Relaxed structures: KBi2SbO6

In KBi2SbO6, one Sb atom in 4 was replaced by P or As. All runs used one cell of 40 atoms, in which the atoms and the lattice relaxed.

KBi2SbO6 (R3), relaxed in HSE06 (our DFT code):
{"group": "R3", "cell": {"a": 5.948, "c": 15.472}, "sites": [["Bi", "3a", 0, 0, 0.2225], ["Bi", "3a", 0, 0, 0.7296], ["K", "3a", 0, 0, 0.0006], ["O", "9b", 0.0578, 0.3654, 0.1324], ["O", "9b", 0.1037, 0.709, 0.2842], ["Sb", "3a", 0, 0, 0.5277]]}

KBi2SbO6 (R3), relaxed in r2SCAN+SOC (our DFT code):
{"group": "R3", "cell": {"a": 5.985, "c": 15.238}, "sites": [["Bi", "3a", 0, 0, 0.225], ["Bi", "3a", 0, 0, 0.7311], ["K", "3a", 0, 0, 0.0021], ["O", "9b", 0.0672, 0.3597, 0.1302], ["O", "9b", 0.1, 0.6997, 0.285], ["Sb", "3a", 0, 0, 0.5264]]}

KBi2SbO6 (R3), relaxed in HISS (our DFT code):
{"group": "R3", "cell": {"a": 5.932, "c": 15.246}, "sites": [["Bi", "3a", 0, 0, 0.2714], ["Bi", "3a", 0, 0, 0.7766], ["K", "3a", 0, 0, 0.9987], ["O", "9b", 0.0284, 0.3987, 0.2013], ["O", "9b", 0.0363, 0.7693, 0.382], ["Sb", "3a", 0, 0, 0.4732]]}

P substituting for Sb in KBi2SbO6 (R3), 1 in 4, relaxed in HSE06 (our DFT code) (doubtful: the cells may differ in a second way, such as a distortion that only some of them made, so their differences needn't come from the stated change):
{"group": "R3", "cell": {"a": 11.805, "c": 15.767}, "sites": [["Bi", "3a", 0, 0, 0.2828], ["Bi", "3a", 0, 0, 0.822], ["Bi", "9b", 0.0068, 0.5357, 0.2695], ["Bi", "9b", 0.1638, 0.3499, 0.1027], ["K", "3a", 0, 0, 0.0483], ["K", "9b", 0.1467, 0.357, 0.3224], ["O", "9b", 0.0096, 0.8125, 0.1773], ["O", "9b", 0.0168, 0.6442, 0.38], ["O", "9b", 0.0362, 0.1311, 0.3877], ["O", "9b", 0.0385, 0.8196, 0.8928], ["O", "9b", 0.0387, 0.1687, 0.7503], ["O", "9b", 0.052, 0.3763, 0.8551], ["O", "9b", 0.1401, 0.0896, 0.5167], ["O", "9b", 0.1498, 0.4248, 0.6988], ["P", "3a", 0, 0, 0.4617], ["Sb", "9b", 0.0002, 0.5094, 0.468]]}

P substituting for Sb in KBi2SbO6 (R3), 1 in 4, relaxed in PBEsol (our DFT code):
{"group": "R3", "cell": {"a": 11.751, "c": 15.309}, "sites": [["Bi", "3a", 0, 0, 0.2706], ["Bi", "3a", 0, 0, 0.7928], ["Bi", "9b", 0.0076, 0.5101, 0.2668], ["Bi", "9b", 0.168, 0.3516, 0.105], ["K", "3a", 0, 0, 0.0128], ["K", "9b", 0.1651, 0.3457, 0.3255], ["O", "9b", 0.0149, 0.1253, 0.3917], ["O", "9b", 0.0242, 0.8316, 0.8803], ["O", "9b", 0.03, 0.3467, 0.8662], ["O", "9b", 0.0388, 0.693, 0.7155], ["O", "9b", 0.0528, 0.1847, 0.7231], ["O", "9b", 0.1356, 0.1052, 0.5255], ["O", "9b", 0.1435, 0.4378, 0.7084], ["O", "9b", 0.1502, 0.671, 0.8652], ["P", "3a", 0, 0, 0.4674], ["Sb", "9b", 0.1604, 0.8262, 0.8054]]}

P substituting for Sb in KBi2SbO6 (R3), 1 in 4, relaxed in r2SCAN (our DFT code) (doubtful: the cells may differ in a second way, such as a distortion that only some of them made, so their differences needn't come from the stated change):
{"group": "R3", "cell": {"a": 11.782, "c": 15.487}, "sites": [["Bi", "3a", 0, 0, 0.2749], ["Bi", "3a", 0, 0, 0.8174], ["Bi", "9b", 0.009, 0.5299, 0.2672], ["Bi", "9b", 0.1647, 0.3519, 0.1003], ["K", "3a", 0, 0, 0.0401], ["K", "9b", 0.1525, 0.3545, 0.322], ["O", "9b", 0.0053, 0.8179, 0.1822], ["O", "9b", 0.0103, 0.6397, 0.3811], ["O", "9b", 0.0307, 0.1306, 0.389], ["O", "9b", 0.0368, 0.8206, 0.8932], ["O", "9b", 0.0411, 0.1708, 0.7444], ["O", "9b", 0.0434, 0.3681, 0.8583], ["O", "9b", 0.1396, 0.0933, 0.5205], ["O", "9b", 0.1449, 0.4266, 0.6997], ["P", "3a", 0, 0, 0.4635], ["Sb", "9b", 0.1599, 0.8255, 0.8031]]}

P substituting for Sb in KBi2SbO6 (R3), 1 in 4, relaxed in SOGGA11 (VASP):
{"group": "R3", "cell": {"a": 12.241, "c": 17.395}, "sites": [["Bi", "3a", 0, 0, 0.3053], ["Bi", "3a", 0, 0, 0.8116], ["Bi", "9b", 0.1065, 0.762, 0.6136], ["Bi", "9b", 0.1714, 0.3571, 0.1092], ["K", "3a", 0, 0, 0.0865], ["K", "9b", 0.128, 0.3662, 0.3234], ["O", "9b", 0.0018, 0.679, 0.7164], ["O", "9b", 0.0193, 0.7908, 0.1773], ["O", "9b", 0.0399, 0.1313, 0.3918], ["O", "9b", 0.0479, 0.833, 0.8852], ["O", "9b", 0.0617, 0.171, 0.7434], ["O", "9b", 0.0735, 0.3854, 0.8403], ["O", "9b", 0.1353, 0.0829, 0.5112], ["O", "9b", 0.1821, 0.4303, 0.6981], ["P", "3a", 0, 0, 0.4635], ["Sb", "9b", 0.0021, 0.5227, 0.461]]}

P substituting for Sb in KBi2SbO6 (R3), 1 in 4, relaxed in r2SCAN+SOC (our DFT code) (doubtful: the cells may differ in a second way, such as a distortion that only some of them made, so their differences needn't come from the stated change):
{"group": "R3", "cell": {"a": 11.821, "c": 15.615}, "sites": [["Bi", "3a", 0, 0, 0.2829], ["Bi", "3a", 0, 0, 0.8315], ["Bi", "9b", 0.0077, 0.5375, 0.2637], ["Bi", "9b", 0.1654, 0.3498, 0.0996], ["K", "3a", 0, 0, 0.0523], ["K", "9b", 0.1443, 0.3573, 0.321], ["O", "9b", 0.0103, 0.8131, 0.1723], ["O", "9b", 0.0216, 0.7158, 0.7119], ["O", "9b", 0.0264, 0.164, 0.7589], ["O", "9b", 0.0466, 0.8195, 0.8982], ["O", "9b", 0.0488, 0.1344, 0.3892], ["O", "9b", 0.0562, 0.3849, 0.8541], ["O", "9b", 0.1411, 0.083, 0.5196], ["O", "9b", 0.1457, 0.4205, 0.6946], ["P", "3a", 0, 0, 0.4635], ["Sb", "9b", 0.0016, 0.5076, 0.4666]]}

P substituting for Sb in KBi2SbO6 (R3), 1 in 4, relaxed in HISS (our DFT code) (doubtful: the cells may differ in a second way, such as a distortion that only some of them made, so their differences needn't come from the stated change):
{"group": "R3", "cell": {"a": 11.74, "c": 15.66}, "sites": [["Bi", "3a", 0, 0, 0.2849], ["Bi", "3a", 0, 0, 0.826], ["Bi", "9b", 0.0085, 0.5383, 0.2683], ["Bi", "9b", 0.1636, 0.3496, 0.1022], ["K", "3a", 0, 0, 0.0513], ["K", "9b", 0.1438, 0.3572, 0.322], ["O", "9b", 0.012, 0.8113, 0.174], ["O", "9b", 0.0209, 0.71, 0.7127], ["O", "9b", 0.0349, 0.1667, 0.7549], ["O", "9b", 0.04, 0.8165, 0.8937], ["O", "9b", 0.0452, 0.1326, 0.3885], ["O", "9b", 0.0569, 0.3816, 0.8537], ["O", "9b", 0.1413, 0.0846, 0.5171], ["O", "9b", 0.1511, 0.4228, 0.6973], ["P", "3a", 0, 0, 0.4622], ["Sb", "9b", 0.0008, 0.5102, 0.4672]]}

As substituting for Sb in KBi2SbO6 (R3), 1 in 4, relaxed in HSE06 (our DFT code) (doubtful: the cells may differ in a second way, such as a distortion that only some of them made, so their differences needn't come from the stated change):
{"group": "R3", "cell": {"a": 11.887, "c": 15.81}, "sites": [["As", "3a", 0, 0, 0.4614], ["Bi", "3a", 0, 0, 0.2787], ["Bi", "3a", 0, 0, 0.8218], ["Bi", "9b", 0.0055, 0.5369, 0.2703], ["Bi", "9b", 0.1606, 0.3437, 0.1028], ["K", "3a", 0, 0, 0.0461], ["K", "9b", 0.1467, 0.3589, 0.323], ["O", "9b", 0.007, 0.8134, 0.1772], ["O", "9b", 0.0176, 0.6444, 0.3811], ["O", "9b", 0.025, 0.1317, 0.3819], ["O", "9b", 0.0392, 0.1685, 0.7517], ["O", "9b", 0.0398, 0.8193, 0.8936], ["O", "9b", 0.053, 0.3768, 0.8549], ["O", "9b", 0.151, 0.0994, 0.5193], ["O", "9b", 0.1512, 0.4245, 0.6995], ["Sb", "9b", 0.0004, 0.5093, 0.4685]]}

As substituting for Sb in KBi2SbO6 (R3), 1 in 4, relaxed in PBEsol (our DFT code):
{"group": "R3", "cell": {"a": 11.82, "c": 15.359}, "sites": [["As", "3a", 0, 0, 0.4679], ["Bi", "3a", 0, 0, 0.2684], ["Bi", "3a", 0, 0, 0.7894], ["Bi", "9b", 0.005, 0.5077, 0.2675], ["Bi", "9b", 0.1664, 0.3439, 0.1062], ["K", "3a", 0, 0, 0.0086], ["K", "9b", 0.1655, 0.3441, 0.3271], ["O", "9b", 0.0018, 0.1243, 0.3859], ["O", "9b", 0.0241, 0.8339, 0.8786], ["O", "9b", 0.03, 0.3454, 0.867], ["O", "9b", 0.0406, 0.6938, 0.7159], ["O", "9b", 0.0531, 0.1868, 0.722], ["O", "9b", 0.1454, 0.1175, 0.5289], ["O", "9b", 0.1458, 0.4404, 0.7106], ["O", "9b", 0.1506, 0.6735, 0.8661], ["Sb", "9b", 0, 0.5058, 0.4726]]}

As substituting for Sb in KBi2SbO6 (R3), 1 in 4, relaxed in r2SCAN (our DFT code) (doubtful: the cells may differ in a second way, such as a distortion that only some of them made, so their differences needn't come from the stated change):
{"group": "R3", "cell": {"a": 11.869, "c": 15.556}, "sites": [["As", "3a", 0, 0, 0.463], ["Bi", "3a", 0, 0, 0.2723], ["Bi", "3a", 0, 0, 0.8231], ["Bi", "9b", 0.0069, 0.5321, 0.2662], ["Bi", "9b", 0.1621, 0.3451, 0.0996], ["K", "3a", 0, 0, 0.0431], ["K", "9b", 0.1509, 0.357, 0.3225], ["O", "9b", 0.0025, 0.8185, 0.1788], ["O", "9b", 0.0164, 0.6396, 0.381], ["O", "9b", 0.0223, 0.1322, 0.3832], ["O", "9b", 0.0352, 0.1679, 0.7512], ["O", "9b", 0.0414, 0.8196, 0.8958], ["O", "9b", 0.0466, 0.3739, 0.8569], ["O", "9b", 0.1445, 0.4244, 0.6987], ["O", "9b", 0.1508, 0.1027, 0.5227], ["Sb", "9b", 0.1613, 0.8276, 0.8027]]}

As substituting for Sb in KBi2SbO6 (R3), 1 in 4, relaxed in SOGGA11 (VASP):
{"group": "R3", "cell": {"a": 12.336, "c": 17.303}, "sites": [["As", "3a", 0, 0, 0.461], ["Bi", "3a", 0, 0, 0.299], ["Bi", "3a", 0, 0, 0.8137], ["Bi", "9b", 0.1005, 0.7609, 0.6141], ["Bi", "9b", 0.1675, 0.3506, 0.1097], ["K", "3a", 0, 0, 0.0712], ["K", "9b", 0.1249, 0.367, 0.3252], ["O", "9b", 0.0004, 0.6807, 0.7192], ["O", "9b", 0.0172, 0.7961, 0.1766], ["O", "9b", 0.033, 0.1325, 0.3851], ["O", "9b", 0.0492, 0.8295, 0.8881], ["O", "9b", 0.0616, 0.1693, 0.7463], ["O", "9b", 0.0728, 0.3841, 0.8403], ["O", "9b", 0.1473, 0.089, 0.5142], ["O", "9b", 0.1805, 0.4248, 0.6971], ["Sb", "9b", 0.0024, 0.523, 0.4621]]}

As substituting for Sb in KBi2SbO6 (R3), 1 in 4, relaxed in r2SCAN+SOC (our DFT code) (doubtful: the cells may differ in a second way, such as a distortion that only some of them made, so their differences needn't come from the stated change):
{"group": "R3", "cell": {"a": 11.91, "c": 15.661}, "sites": [["As", "3a", 0, 0, 0.4631], ["Bi", "3a", 0, 0, 0.279], ["Bi", "3a", 0, 0, 0.8316], ["Bi", "9b", 0.0061, 0.5376, 0.2643], ["Bi", "9b", 0.1616, 0.3438, 0.0997], ["K", "3a", 0, 0, 0.0513], ["K", "9b", 0.1452, 0.3599, 0.3216], ["O", "9b", 0.007, 0.814, 0.1724], ["O", "9b", 0.0225, 0.7172, 0.7123], ["O", "9b", 0.0272, 0.1638, 0.7603], ["O", "9b", 0.0363, 0.1358, 0.3832], ["O", "9b", 0.0472, 0.819, 0.8987], ["O", "9b", 0.0566, 0.3848, 0.8543], ["O", "9b", 0.1464, 0.4205, 0.6957], ["O", "9b", 0.152, 0.0951, 0.5219], ["Sb", "9b", 0.0017, 0.5075, 0.4672]]}

As substituting for Sb in KBi2SbO6 (R3), 1 in 4, relaxed in HISS (our DFT code) (doubtful: the cells may differ in a second way, such as a distortion that only some of them made, so their differences needn't come from the stated change):
{"group": "R3", "cell": {"a": 11.824, "c": 15.69}, "sites": [["As", "3a", 0, 0, 0.4624], ["Bi", "3a", 0, 0, 0.2809], ["Bi", "3a", 0, 0, 0.8272], ["Bi", "9b", 0.0069, 0.538, 0.2682], ["Bi", "9b", 0.1601, 0.3433, 0.1022], ["K", "3a", 0, 0, 0.0504], ["K", "9b", 0.1448, 0.3597, 0.3226], ["O", "9b", 0.0086, 0.8127, 0.1731], ["O", "9b", 0.0222, 0.7129, 0.7129], ["O", "9b", 0.0338, 0.1337, 0.383], ["O", "9b", 0.0338, 0.166, 0.7575], ["O", "9b", 0.0413, 0.8157, 0.8946], ["O", "9b", 0.0574, 0.3821, 0.8535], ["O", "9b", 0.1509, 0.4221, 0.6979], ["O", "9b", 0.1517, 0.0953, 0.5197], ["Sb", "9b", 0.0011, 0.5097, 0.4676]]}
